Crystal record: ScHfAuZn (P4mm)

This crystal was built from ScHfRhZn (P4mm) by replacing Rh by Au.

How was it computed?
Our DFT code relaxed the cell in PBEsol, with our DFT code's soft PAW datasets, plane waves to 420 eV, Gaussian smearing of 0.1 eV. A copy was also relaxed with the machine-learned potential PET-OMAD-S.

Computing times, on virtual CPUs of a shared AMD EPYC server
Method | k-points | One run
PBEsol (our DFT code) | 11×11×5 | 22 s on 1 CPU
r2SCAN (our DFT code) | 11×11×5 | 41 s on 1 CPU
HSE06 (our DFT code) | 9×9×4 | 55 s on 2 CPUs
PET-OMAD-S | n/a | under 1 s on 1 CPU
One run is the wall time to compute the 4-atom cell from scratch, at fixed geometry with those k-points, plus any analysis of its bands, orbitals and charges, which differs between methods.

The plasma energy is the unscreened one, from the bands' slopes on the Fermi surface, which was sampled on a fine grid of its own, and not on the k-mesh. It is not the plasmon's energy, which is shifted by transitions between bands. Among metals that have been measured, Drude fits to optical data mostly come within 10% of such values for simple and noble metals. They are up to about 40% lower for transition metals and their compounds, and lower still for strongly correlated ones. The mean over directions is a root mean square. Spin-orbit coupling can matter with Au and Hf: in tests on metals with 5d elements, it lowered the plasma energy by 5% typically and 17% at most. The product ρλ of resistivity and mean free path follows from the Fermi surface alone, which was sampled on a fine grid of its own, and not on the k-mesh. It assumes one mean free path λ for all electrons, and gives neither ρ nor λ by itself. The smaller it is, the less resistivity a thin film's or wire's surfaces add. As a guide to real films it is rough: among metals that have been measured, fits to resistivity against thickness match it for some, and are larger for most, at times tenfold. The mean over directions is a harmonic one. Spin-orbit coupling can matter with Au and Hf: in tests on W and Pt, it raised ρλ by 10 to 25%.

Where are the atoms?
Tetragonal, P4mm (No. 99), with a = 3.343 Å, c = 6.516 Å
Sc 1a (0, 0, 0.991)
Zn 1b (1/2, 1/2, 0.745)
Au 1b (1/2, 1/2, 0.248)
Hf 1a (0, 0, 0.503)

What does the calculation predict?
Method | Formation energy (eV/atom) | Volume per atom (Å³) | Drude plasma energy (mean over directions), in eV | Resistivity times mean free path, ρλ (mean over directions), in 10⁻¹⁶ Ω m²
PBEsol | −0.467 | 18.21 | 3.58 | 13.6
PET-OMAD-S | −0.477 | 18.20 | n/a | n/a

It has no band gap in PBEsol, and the states at the Fermi level are mainly Hf d and Sc d. It has none in HSE06 either.

What is known of its stability?
At 0 K, PBEsol finds an imaginary vibration in a supercell of 400 atoms, which may only come from too few k-points, though PBEsol in the program GPAW finds no imaginary vibration at the zone centre.